Monoclinic ScBi3O6 from first principles

The starting structure is a calculated one from the Alexandria database (agm003579391).

How was it computed?
The geometry is from HSE06 (our DFT code, 420 eV cutoff) under symmetry constraints. Values from r2SCAN (our DFT code) and the machine-learned potential SevenNet-l3i5 follow a separate relaxation.

Computing times, on virtual CPUs of a shared AMD EPYC server
Method | k-points | One run
HSE06 (our DFT code) | 5×4×3 | 59 s on 4 CPUs
HSE06 (VASP) | 3×3×2 | not given
r2SCAN (our DFT code) | 5×4×3 | 85 s on 1 CPU
r2SCAN+rVV10 (our DFT code) | 5×4×3 | 49 s on 1 CPU
OFR2 (VASP) | 5×4×3 | not given
HSE12s (our DFT code) | 3×2×2 | 1.7 min on 1 CPU
SevenNet-l3i5 | n/a | under 1 s on 1 CPU
One run is the wall time to compute the 20-atom cell from scratch, at fixed geometry with those k-points, plus any analysis of its bands, orbitals and charges, which differs between methods. Semilocal runs correct the energies, forces and stresses of HSE06 (VASP) for a coarse k-mesh, and a single run's time leaves them out.

Spin-orbit coupling is left out of the properties listed below, though the crystal holds Bi.

Where are the atoms?
The crystal is monoclinic (P21/c). Its primitive cell in POSCAR format:
ScBi3O6
1.0
5.6659 0 0.0025
0 6.2 0
-5.5585 0 8.2923
O Sc Bi
12 2 6
Direct
0.1193 0.6643 0.942
0.8807 0.3357 0.058
0.8807 0.1643 0.558
0.1193 0.8357 0.442
0.2786 0.199 0.9267
0.7214 0.801 0.0733
0.7214 0.699 0.5733
0.2786 0.301 0.4267
0.4115 0.5558 0.7651
0.5885 0.4442 0.2349
0.5885 0.0558 0.7349
0.4115 0.9442 0.2651
0.5 0.5 0
0.5 0 0.5
0 0.5 0.5
0 0 0
0.2316 0.5305 0.2443
0.7684 0.4695 0.7557
0.7684 0.0305 0.2557
0.2316 0.9695 0.7443

Sc has 6 O at 2.14 to 2.15 Å.

What is known of its stability?
At 0 K, PBEsol in our DFT code finds no imaginary vibration at the zone centre.

What does the calculation predict?
Property | HSE06 | r2SCAN | SevenNet-l3i5
Band gap (eV) | 3.37 | 2.70 | n/a
Formation energy (eV/atom) | −1.681 | −1.858 | −1.751
Volume per atom (Å³) | 14.57 | 14.63 | 14.91
Bulk modulus (GPa) | n/a | n/a | 116
Harmonic-mean electron mass (m_e) | n/a | 0.536 | n/a
Harmonic-mean hole mass (m_e) | n/a | 0.97 | n/a

In HSE06 the gap is indirect.